BeZnGe2N4 (Aem2)

BeZnGe2N4 was built from BeZnGe2N4 (I-4) by rearranging the Be and Ge atoms into a pattern of space group Aem2.

Method
Structure relaxed by HSE06 in the program VASP. Relaxed separately: r2SCAN (VASP) and the machine-learned potential PET-OMAD-S.

Computing times, on virtual CPUs of a shared Intel Xeon server
Method | k-points | One run
HSE06 (VASP) | 3×3×3 | 8.1 min on 16 CPUs
r2SCAN (VASP) | 5×5×4 | 4 min on 4 CPUs
LAK (VASP) | 5×5×4 | 13 min on 1 CPU
MGGAC (VASP) | 5×5×4 | 6.1 min on 2 CPUs
DD-r2SCANH (VASP) | 3×3×3 | 5.8 min on 16 CPUs
PET-OMAD-S | n/a | under 1 s on 1 CPU
One run is the wall time to compute the 16-atom cell from scratch, at fixed geometry with those k-points, plus any analysis of its bands, orbitals and charges, which differs between methods. One run of DD-r2SCANH (VASP) leaves out the run for its permittivity. Semilocal runs correct the energies, forces and stresses of HSE06 (VASP) for a coarse k-mesh, and a single run's time leaves them out.

The HSE06 k-mesh is coarse, which can put its gap about 0.05 eV off.

Structure
data_BeZnGe2N4
_symmetry_space_group_name_H-M 'Aem2'
_symmetry_Int_Tables_number 39
_cell_length_a 6.196
_cell_length_b 6.174
_cell_length_c 8.593
_cell_angle_alpha 90
_cell_angle_beta 90
_cell_angle_gamma 90
loop_
_atom_site_label
_atom_site_fract_x
_atom_site_fract_y
_atom_site_fract_z
Be1 0.5 0 0.493
Ge1 0 0 0.0053
N1 0.4843 0.25 0.3907
N2 0.0156 0.25 0.379
N3 0.2543 0.0154 0.1159
Zn1 0.7323 0.25 0.25
Ge2 0.2681 0.25 0.2502

Be has 4 N at 1.78 to 1.86 Å; Zn has 4 N at 1.96 to 2.08 Å; Ge has 4 N at 1.80 to 1.92 Å.

Properties
Property | HSE06 | r2SCAN | PET-OMAD-S
Band gap (eV) | 3.49 | 2.44 | n/a
Formation energy (eV/atom) | −0.421 | −0.497 | −0.481
Volume per atom (Å³) | 10.27 | 10.34 | 10.27
Bulk modulus (GPa) | n/a | n/a | 179
Harmonic-mean electron mass (m_e) | n/a | 0.250 | n/a

In HSE06 the gap is nearly direct in this ordered cell; the conduction edge is mainly N s and Ge s. In VASP, PBEsol gives a formation energy of −0.476 eV/atom (while in GPAW it gives −0.433 eV/atom).

Stability
At 0 K, PET-OMAD-S finds no imaginary vibration in a supercell of 64 atoms. In HSE06 another ordering, of space group I-42m, lies 57 meV/atom lower.